Relaxed structures: C2H7ClN4O5

Hydrostatic pressure was applied to C2H7ClN4O5. The atoms and the lattice relaxed at each pressure.

C2H7ClN4O5 (P21/c), relaxed in r2SCAN+D3(BJ) (our DFT code) (doubtful: two programs disagree under rVV10):
{"group": "P2_1/c", "cell": {"a": 8.029, "b": 9.535, "c": 9.521, "beta": 106.16}, "sites": [["C", "4e", 0.1221, 0.7135, 0.9879], ["C", "4e", 0.1297, 0.1056, 0.6847], ["Cl", "4e", 0.3456, 0.0553, 0.2178], ["H", "4e", 0.0841, 0.6771, 0.7661], ["H", "4e", 0.127, 0.0664, 0.8945], ["H", "4e", 0.1683, 0.1464, 0.4901], ["H", "4e", 0.3147, 0.0182, 0.8514], ["H", "4e", 0.3442, 0.7196, 0.9226], ["H", "4e", 0.348, 0.0787, 0.622], ["H", "4e", 0.3584, 0.7151, 0.5955], ["N", "4e", 0.0336, 0.6589, 0.8518], ["N", "4e", 0.1932, 0.0576, 0.819], ["N", "4e", 0.2192, 0.0988, 0.5877], ["N", "4e", 0.2846, 0.748, 0.4971], ["O", "4e", 0.0544, 0.7248, 0.0891], ["O", "4e", 0.169, 0.0446, 0.1274], ["O", "4e", 0.3564, 0.1506, 0.337], ["O", "4e", 0.405, 0.5841, 0.7767], ["O", "4e", 0.4579, 0.1014, 0.1311]]}

C2H7ClN4O5 (P21/c), relaxed in rVV10 (our DFT code) (doubtful: two programs disagree under rVV10):
{"group": "P2_1/c", "cell": {"a": 8.072, "b": 9.579, "c": 9.547, "beta": 106.06}, "sites": [["C", "4e", 0.1216, 0.7128, 0.9882], ["C", "4e", 0.1309, 0.1044, 0.6849], ["Cl", "4e", 0.3465, 0.056, 0.2179], ["H", "4e", 0.0818, 0.6793, 0.7644], ["H", "4e", 0.1301, 0.0661, 0.8969], ["H", "4e", 0.1691, 0.1446, 0.4887], ["H", "4e", 0.3165, 0.0154, 0.8515], ["H", "4e", 0.3452, 0.7161, 0.9235], ["H", "4e", 0.3497, 0.0775, 0.6211], ["H", "4e", 0.359, 0.7161, 0.5967], ["N", "4e", 0.0325, 0.6587, 0.8512], ["N", "4e", 0.1951, 0.0563, 0.8198], ["N", "4e", 0.22, 0.0963, 0.5866], ["N", "4e", 0.2849, 0.7494, 0.4977], ["O", "4e", 0.0532, 0.7245, 0.0902], ["O", "4e", 0.1675, 0.0451, 0.1266], ["O", "4e", 0.3577, 0.1524, 0.3392], ["O", "4e", 0.4071, 0.586, 0.7775], ["O", "4e", 0.4603, 0.1026, 0.1295]]}

C2H7ClN4O5 (P21/c), relaxed in HSE06+D3(BJ) (our DFT code):
{"group": "P2_1/c", "cell": {"a": 8.062, "b": 9.798, "c": 9.519, "beta": 106.39}, "sites": [["C", "4e", 0.1205, 0.714, 0.9865], ["C", "4e", 0.1309, 0.1087, 0.6846], ["Cl", "4e", 0.3492, 0.0519, 0.2189], ["H", "4e", 0.0791, 0.6809, 0.7643], ["H", "4e", 0.1309, 0.0694, 0.8947], ["H", "4e", 0.1659, 0.1469, 0.4891], ["H", "4e", 0.3152, 0.0208, 0.8492], ["H", "4e", 0.341, 0.7181, 0.9212], ["H", "4e", 0.3457, 0.0798, 0.6196], ["H", "4e", 0.3563, 0.7171, 0.5936], ["N", "4e", 0.0306, 0.6621, 0.8505], ["N", "4e", 0.1956, 0.0622, 0.8185], ["N", "4e", 0.2178, 0.101, 0.5868], ["N", "4e", 0.2821, 0.75, 0.4957], ["O", "4e", 0.0543, 0.7252, 0.0877], ["O", "4e", 0.1752, 0.0417, 0.1271], ["O", "4e", 0.358, 0.144, 0.3368], ["O", "4e", 0.4071, 0.5827, 0.7778], ["O", "4e", 0.462, 0.0965, 0.1349]]}

C2H7ClN4O5 (P21/c), relaxed in LDA (CP2K):
{"group": "P2_1/c", "cell": {"a": 7.93, "b": 9.271, "c": 9.31, "beta": 106.51}, "sites": [["C", "4e", 0.121, 0.7142, 0.9863], ["C", "4e", 0.1338, 0.1046, 0.6883], ["Cl", "4e", 0.3487, 0.0519, 0.2187], ["H", "4e", 0.0763, 0.689, 0.7542], ["H", "4e", 0.1394, 0.0652, 0.9074], ["H", "4e", 0.1591, 0.1479, 0.4857], ["H", "4e", 0.3254, 0.009, 0.8543], ["H", "4e", 0.3492, 0.7095, 0.9248], ["H", "4e", 0.3536, 0.0804, 0.6195], ["H", "4e", 0.362, 0.7161, 0.6036], ["N", "4e", 0.0306, 0.6617, 0.8466], ["N", "4e", 0.2024, 0.0557, 0.8255], ["N", "4e", 0.2193, 0.0964, 0.5858], ["N", "4e", 0.2876, 0.7485, 0.0003], ["O", "4e", 0.0497, 0.7277, 0.0892], ["O", "4e", 0.1694, 0.0396, 0.1232], ["O", "4e", 0.3579, 0.1493, 0.3417], ["O", "4e", 0.4109, 0.5937, 0.7792], ["O", "4e", 0.4654, 0.0998, 0.1317]]}

C2H7ClN4O5 (P21/c), at 2 GPa, relaxed in r2SCAN+D3(BJ) (our DFT code):
{"group": "P2_1/c", "cell": {"a": 7.897, "b": 9.125, "c": 9.355, "beta": 106.15}, "sites": [["C", "4e", 0.1254, 0.7124, 0.9916], ["C", "4e", 0.1286, 0.0996, 0.6838], ["Cl", "4e", 0.3422, 0.0614, 0.2181], ["H", "4e", 0.0879, 0.6757, 0.7663], ["H", "4e", 0.1235, 0.0567, 0.8956], ["H", "4e", 0.1694, 0.1467, 0.4876], ["H", "4e", 0.3162, 0.0091, 0.8537], ["H", "4e", 0.3513, 0.7189, 0.9267], ["H", "4e", 0.3519, 0.0753, 0.6214], ["H", "4e", 0.3649, 0.7135, 0.6026], ["N", "4e", 0.0373, 0.6547, 0.8537], ["N", "4e", 0.1915, 0.0473, 0.8195], ["N", "4e", 0.2208, 0.0954, 0.586], ["N", "4e", 0.2902, 0.7468, 0.502], ["O", "4e", 0.0556, 0.7241, 0.094], ["O", "4e", 0.1624, 0.0485, 0.1281], ["O", "4e", 0.3544, 0.1625, 0.3381], ["O", "4e", 0.4043, 0.5831, 0.7803], ["O", "4e", 0.4543, 0.1078, 0.1276]]}

C2H7ClN4O5 (P21/c), at 2 GPa, relaxed in rVV10 (our DFT code):
{"group": "P2_1/c", "cell": {"a": 7.939, "b": 9.187, "c": 9.394, "beta": 105.96}, "sites": [["C", "4e", 0.1242, 0.7116, 0.9913], ["C", "4e", 0.1303, 0.0985, 0.6842], ["Cl", "4e", 0.3426, 0.0615, 0.2177], ["H", "4e", 0.0854, 0.6777, 0.7645], ["H", "4e", 0.1268, 0.057, 0.898], ["H", "4e", 0.1709, 0.1447, 0.4866], ["H", "4e", 0.3183, 0.0067, 0.8539], ["H", "4e", 0.3515, 0.7157, 0.9269], ["H", "4e", 0.3541, 0.0744, 0.6208], ["H", "4e", 0.3644, 0.7146, 0.6029], ["N", "4e", 0.0358, 0.6545, 0.8528], ["N", "4e", 0.1938, 0.0465, 0.8204], ["N", "4e", 0.2223, 0.0931, 0.5854], ["N", "4e", 0.2898, 0.7481, 0.5019], ["O", "4e", 0.0535, 0.7235, 0.0944], ["O", "4e", 0.1604, 0.0488, 0.1272], ["O", "4e", 0.3555, 0.1632, 0.3398], ["O", "4e", 0.4057, 0.5854, 0.78], ["O", "4e", 0.4562, 0.1084, 0.1255]]}

C2H7ClN4O5 (P21/c), at 2 GPa, relaxed in HSE06+D3(BJ) (our DFT code):
{"group": "P2_1/c", "cell": {"a": 7.911, "b": 9.283, "c": 9.34, "beta": 106.43}, "sites": [["C", "4e", 0.1249, 0.7125, 0.9904], ["C", "4e", 0.1293, 0.101, 0.6837], ["Cl", "4e", 0.3441, 0.0598, 0.2189], ["H", "4e", 0.0839, 0.6787, 0.7644], ["H", "4e", 0.1264, 0.0575, 0.8959], ["H", "4e", 0.1668, 0.1464, 0.4867], ["H", "4e", 0.3162, 0.0085, 0.8518], ["H", "4e", 0.3495, 0.7177, 0.9253], ["H", "4e", 0.3497, 0.0749, 0.6194], ["H", "4e", 0.3641, 0.7145, 0.601], ["N", "4e", 0.0352, 0.657, 0.8525], ["N", "4e", 0.1933, 0.0496, 0.8191], ["N", "4e", 0.2191, 0.0958, 0.5851], ["N", "4e", 0.2891, 0.7483, 0.5007], ["O", "4e", 0.0566, 0.7239, 0.093], ["O", "4e", 0.1663, 0.0466, 0.1277], ["O", "4e", 0.354, 0.1582, 0.338], ["O", "4e", 0.4063, 0.5807, 0.7807], ["O", "4e", 0.4559, 0.1064, 0.1306]]}

C2H7ClN4O5 (P21/c), at 2 GPa, relaxed in LDA (CP2K):
{"group": "P2_1/c", "cell": {"a": 7.793, "b": 8.934, "c": 9.197, "beta": 106.45}, "sites": [["C", "4e", 0.1251, 0.7125, 0.99], ["C", "4e", 0.1316, 0.0983, 0.6868], ["Cl", "4e", 0.3433, 0.0583, 0.218], ["H", "4e", 0.081, 0.6883, 0.7555], ["H", "4e", 0.1335, 0.0559, 0.9067], ["H", "4e", 0.16, 0.1471, 0.4835], ["H", "4e", 0.3252, 0.5004, 0.3557], ["H", "4e", 0.3568, 0.0759, 0.6192], ["H", "4e", 0.357, 0.7099, 0.9288], ["H", "4e", 0.3688, 0.7142, 0.61], ["N", "4e", 0.0354, 0.6575, 0.8491], ["N", "4e", 0.1988, 0.0452, 0.8247], ["N", "4e", 0.2204, 0.0925, 0.5843], ["N", "4e", 0.2939, 0.7499, 0.505], ["O", "4e", 0.0517, 0.7255, 0.0939], ["O", "4e", 0.1608, 0.043, 0.1231], ["O", "4e", 0.3528, 0.1613, 0.3407], ["O", "4e", 0.4094, 0.5909, 0.7821], ["O", "4e", 0.4598, 0.1067, 0.1275]]}

C2H7ClN4O5 (P21/c), at 4 GPa, relaxed in r2SCAN+D3(BJ) (our DFT code):
{"group": "P2_1/c", "cell": {"a": 7.804, "b": 8.873, "c": 9.245, "beta": 106.03}, "sites": [["C", "4e", 0.1263, 0.7118, 0.9936], ["C", "4e", 0.1289, 0.0963, 0.6838], ["Cl", "4e", 0.3403, 0.0642, 0.2184], ["H", "4e", 0.0898, 0.6755, 0.7661], ["H", "4e", 0.1222, 0.0523, 0.8973], ["H", "4e", 0.1711, 0.1469, 0.4864], ["H", "4e", 0.3184, 0.0049, 0.8561], ["H", "4e", 0.3553, 0.7184, 0.9297], ["H", "4e", 0.3556, 0.0737, 0.6215], ["H", "4e", 0.3677, 0.7129, 0.6075], ["N", "4e", 0.0391, 0.6521, 0.8546], ["N", "4e", 0.1914, 0.0418, 0.8206], ["N", "4e", 0.2231, 0.0937, 0.5856], ["N", "4e", 0.293, 0.7461, 0.5054], ["O", "4e", 0.0542, 0.724, 0.0965], ["O", "4e", 0.1584, 0.0508, 0.1286], ["O", "4e", 0.3539, 0.169, 0.3391], ["O", "4e", 0.4031, 0.5837, 0.7826], ["O", "4e", 0.4529, 0.1101, 0.1256]]}

C2H7ClN4O5 (P21/c), at 4 GPa, relaxed in rVV10 (our DFT code):
{"group": "P2_1/c", "cell": {"a": 7.844, "b": 8.946, "c": 9.287, "beta": 105.9}, "sites": [["C", "4e", 0.1254, 0.711, 0.9931], ["C", "4e", 0.1304, 0.095, 0.6841], ["Cl", "4e", 0.3401, 0.0648, 0.2178], ["H", "4e", 0.0875, 0.6768, 0.7643], ["H", "4e", 0.1255, 0.052, 0.8994], ["H", "4e", 0.1722, 0.1449, 0.4853], ["H", "4e", 0.3206, 0.002, 0.8559], ["H", "4e", 0.3557, 0.7154, 0.9296], ["H", "4e", 0.3577, 0.0727, 0.6207], ["H", "4e", 0.3675, 0.7135, 0.6073], ["N", "4e", 0.0377, 0.6516, 0.8537], ["N", "4e", 0.1937, 0.0407, 0.8213], ["N", "4e", 0.2244, 0.0915, 0.5848], ["N", "4e", 0.2927, 0.7473, 0.5049], ["O", "4e", 0.0527, 0.7236, 0.0968], ["O", "4e", 0.1558, 0.0514, 0.1273], ["O", "4e", 0.3542, 0.1699, 0.3406], ["O", "4e", 0.4042, 0.5853, 0.782], ["O", "4e", 0.4541, 0.1114, 0.1234]]}

C2H7ClN4O5 (P21/c), at 4 GPa, relaxed in HSE06+D3(BJ) (our DFT code):
{"group": "P2_1/c", "cell": {"a": 7.798, "b": 8.999, "c": 9.233, "beta": 106.31}, "sites": [["C", "4e", 0.1265, 0.7118, 0.9927], ["C", "4e", 0.1294, 0.0975, 0.6837], ["Cl", "4e", 0.3413, 0.0625, 0.2186], ["H", "4e", 0.0863, 0.6789, 0.7644], ["H", "4e", 0.1244, 0.0526, 0.8972], ["H", "4e", 0.1685, 0.1462, 0.4853], ["H", "4e", 0.3186, 0.0037, 0.8542], ["H", "4e", 0.3539, 0.0731, 0.6196], ["H", "4e", 0.3545, 0.718, 0.9281], ["H", "4e", 0.3683, 0.7136, 0.606], ["N", "4e", 0.0375, 0.6546, 0.8535], ["N", "4e", 0.1931, 0.0441, 0.8202], ["N", "4e", 0.2215, 0.0938, 0.5846], ["N", "4e", 0.2929, 0.7473, 0.5041], ["O", "4e", 0.0561, 0.7231, 0.096], ["O", "4e", 0.1611, 0.0486, 0.1274], ["O", "4e", 0.3523, 0.1649, 0.3382], ["O", "4e", 0.4045, 0.5818, 0.7824], ["O", "4e", 0.4541, 0.1088, 0.1282]]}

C2H7ClN4O5 (P21/c), at 4 GPa, relaxed in LDA (CP2K):
{"group": "P2_1/c", "cell": {"a": 7.699, "b": 8.718, "c": 9.111, "beta": 106.27}, "sites": [["C", "4e", 0.1268, 0.7115, 0.9917], ["C", "4e", 0.1308, 0.0944, 0.6865], ["Cl", "4e", 0.3405, 0.0625, 0.2178], ["H", "4e", 0.0837, 0.688, 0.7553], ["H", "4e", 0.1305, 0.0511, 0.9074], ["H", "4e", 0.1612, 0.1467, 0.4825], ["H", "4e", 0.326, 0.5055, 0.3574], ["H", "4e", 0.3596, 0.0732, 0.6194], ["H", "4e", 0.3619, 0.7095, 0.9316], ["H", "4e", 0.3719, 0.7129, 0.6141], ["N", "4e", 0.0381, 0.6546, 0.85], ["N", "4e", 0.1972, 0.0389, 0.8251], ["N", "4e", 0.2219, 0.0903, 0.584], ["N", "4e", 0.2973, 0.7495, 0.508], ["O", "4e", 0.051, 0.725, 0.0958], ["O", "4e", 0.156, 0.0454, 0.1234], ["O", "4e", 0.35, 0.1685, 0.341], ["O", "4e", 0.4085, 0.5896, 0.7836], ["O", "4e", 0.4573, 0.1112, 0.1252]]}

C2H7ClN4O5 (P21/c), at 6 GPa, relaxed in r2SCAN+D3(BJ) (our DFT code):
{"group": "P2_1/c", "cell": {"a": 7.731, "b": 8.687, "c": 9.157, "beta": 105.96}, "sites": [["C", "4e", 0.127, 0.7115, 0.9952], ["C", "4e", 0.1288, 0.0938, 0.684], ["Cl", "4e", 0.3389, 0.0664, 0.219], ["H", "4e", 0.0915, 0.6757, 0.7658], ["H", "4e", 0.1213, 0.0494, 0.8988], ["H", "4e", 0.172, 0.1471, 0.4855], ["H", "4e", 0.32, 0.0022, 0.8581], ["H", "4e", 0.3582, 0.0723, 0.6216], ["H", "4e", 0.359, 0.7177, 0.9329], ["H", "4e", 0.3696, 0.7122, 0.612], ["N", "4e", 0.0407, 0.6502, 0.8553], ["N", "4e", 0.1911, 0.0375, 0.8215], ["N", "4e", 0.2245, 0.0925, 0.5854], ["N", "4e", 0.2953, 0.7458, 0.5086], ["O", "4e", 0.0527, 0.7244, 0.0982], ["O", "4e", 0.1555, 0.0524, 0.1291], ["O", "4e", 0.3532, 0.174, 0.3401], ["O", "4e", 0.4022, 0.5841, 0.7851], ["O", "4e", 0.4522, 0.1116, 0.1246]]}

C2H7ClN4O5 (P21/c), at 6 GPa, relaxed in rVV10 (our DFT code):
{"group": "P2_1/c", "cell": {"a": 7.768, "b": 8.766, "c": 9.201, "beta": 105.79}, "sites": [["C", "4e", 0.1261, 0.7106, 0.9947], ["C", "4e", 0.1304, 0.0924, 0.6839], ["Cl", "4e", 0.3383, 0.067, 0.2178], ["H", "4e", 0.0892, 0.6766, 0.7643], ["H", "4e", 0.1244, 0.0484, 0.9004], ["H", "4e", 0.1733, 0.1453, 0.4842], ["H", "4e", 0.3222, 0.5012, 0.3574], ["H", "4e", 0.3592, 0.7146, 0.9324], ["H", "4e", 0.3603, 0.0712, 0.6204], ["H", "4e", 0.3696, 0.7129, 0.6114], ["N", "4e", 0.0393, 0.6495, 0.8545], ["N", "4e", 0.1934, 0.036, 0.8218], ["N", "4e", 0.2259, 0.0905, 0.5843], ["N", "4e", 0.295, 0.747, 0.5078], ["O", "4e", 0.0513, 0.724, 0.0985], ["O", "4e", 0.1525, 0.0529, 0.1275], ["O", "4e", 0.3532, 0.1751, 0.341], ["O", "4e", 0.4032, 0.5854, 0.784], ["O", "4e", 0.4528, 0.1131, 0.1216]]}

C2H7ClN4O5 (P21/c), at 6 GPa, relaxed in HSE06+D3(BJ) (our DFT code):
{"group": "P2_1/c", "cell": {"a": 7.716, "b": 8.795, "c": 9.143, "beta": 106.2}, "sites": [["C", "4e", 0.1274, 0.7113, 0.9943], ["C", "4e", 0.1295, 0.0947, 0.6837], ["Cl", "4e", 0.3393, 0.0649, 0.2185], ["H", "4e", 0.0881, 0.6787, 0.7641], ["H", "4e", 0.1232, 0.0488, 0.8984], ["H", "4e", 0.1697, 0.1464, 0.4843], ["H", "4e", 0.3206, 0.0002, 0.8561], ["H", "4e", 0.357, 0.0716, 0.6195], ["H", "4e", 0.3582, 0.7177, 0.9305], ["H", "4e", 0.3708, 0.7128, 0.61], ["N", "4e", 0.0391, 0.6524, 0.8542], ["N", "4e", 0.1931, 0.0394, 0.821], ["N", "4e", 0.2233, 0.0923, 0.5842], ["N", "4e", 0.2955, 0.7468, 0.5069], ["O", "4e", 0.055, 0.7232, 0.0979], ["O", "4e", 0.1573, 0.0503, 0.1275], ["O", "4e", 0.3512, 0.1702, 0.3386], ["O", "4e", 0.4033, 0.5822, 0.784], ["O", "4e", 0.4526, 0.1108, 0.1262]]}

C2H7ClN4O5 (P21/c), at 6 GPa, relaxed in LDA (CP2K):
{"group": "P2_1/c", "cell": {"a": 7.633, "b": 8.545, "c": 9.039, "beta": 106.11}, "sites": [["C", "4e", 0.1274, 0.7107, 0.9931], ["C", "4e", 0.1306, 0.0916, 0.6865], ["Cl", "4e", 0.3386, 0.0652, 0.2181], ["H", "4e", 0.0854, 0.6878, 0.7553], ["H", "4e", 0.1285, 0.048, 0.9083], ["H", "4e", 0.1628, 0.1469, 0.482], ["H", "4e", 0.3271, 0.5085, 0.3593], ["H", "4e", 0.3624, 0.072, 0.62], ["H", "4e", 0.3649, 0.7088, 0.9341], ["H", "4e", 0.3732, 0.7123, 0.6177], ["N", "4e", 0.0399, 0.6521, 0.8509], ["N", "4e", 0.1963, 0.0345, 0.8258], ["N", "4e", 0.2237, 0.0893, 0.5841], ["N", "4e", 0.2991, 0.7492, 0.5106], ["O", "4e", 0.0495, 0.7249, 0.0972], ["O", "4e", 0.1527, 0.0482, 0.1242], ["O", "4e", 0.3495, 0.1738, 0.342], ["O", "4e", 0.4069, 0.5895, 0.7851], ["O", "4e", 0.4558, 0.1134, 0.1237]]}
